MgPbSn2S3Se (Pm)

MgPbSn2S3Se was modelled from Pb2Sn2S3Se (Pm; itself made from PbS by substitution) by replacing 50% of the Pb by Ge in an ordered pattern, then replacing Ge by Mg.

Our DFT code relaxed the cell in PBEsol, with our DFT code's soft PAW datasets, plane waves to 420 eV, Gaussian smearing of 0.02 eV. That geometry also served for the hybrid HSE06 (VASP). A copy was also relaxed with the machine-learned potential PET-OMAD-S.

Computing times, on virtual CPUs of a shared AMD EPYC server
Method | k-points | One run
PBEsol (our DFT code) | 4×6×4 | 82 s on 1 CPU
MN15 (VASP) | 2×3×2 | not given
HSE06 (VASP) | 2×3×2 | not given
PET-OMAD-S | n/a | under 1 s on 1 CPU
One run is the wall time to compute the 8-atom cell from scratch, at fixed geometry with those k-points, plus any analysis of its bands, orbitals and charges, which differs between methods.

A machine-learned potential finds that this structure, once disturbed, distorts and gains at least 8 meV per atom. Spin-orbit coupling is left out of the properties listed below, though the crystal holds Pb. The formation energy's elemental references include the S8 molecule.

The crystal is monoclinic (Pm). Its primitive cell in JSON:
{"lattice_angstrom": [[6.9878, 0.0, 0.0429], [0.0, 4.0505, 0.0], [-2.2909, 0.0, 6.7115]], "species": ["S", "S", "S", "Se", "Sn", "Sn", "Mg", "Pb"], "fractional": [[0.277, 0.0, 0.7878], [0.2626, 0.5, 0.2288], [0.7457, 0.0, 0.2453], [0.7494, 0.5, 0.7658], [0.0172, 0.0, 0.0041], [0.9812, 0.5, 0.4834], [0.4776, 0.5, 0.9896], [0.4893, 0.0, 0.4951]]}

Method | Band gap (eV) | Formation energy (eV/atom) | Volume per atom (Å³) | Bulk modulus (GPa)
PBEsol | 0.00 | −0.661 | 23.79 | 44
HSE06 | 0.20 | n/a | n/a | n/a
PET-OMAD-S | n/a | −0.663 | 23.62 | 39

It has no band gap in PBEsol. r2SCAN in our DFT code has no result, as it relaxes the parent to another structure.

At 0 K, PBEsol finds no imaginary vibration at the zone centre, though PET-OMAD-S finds it unstable, with imaginary vibration in a supercell of 32 atoms (down to 45i cm⁻¹).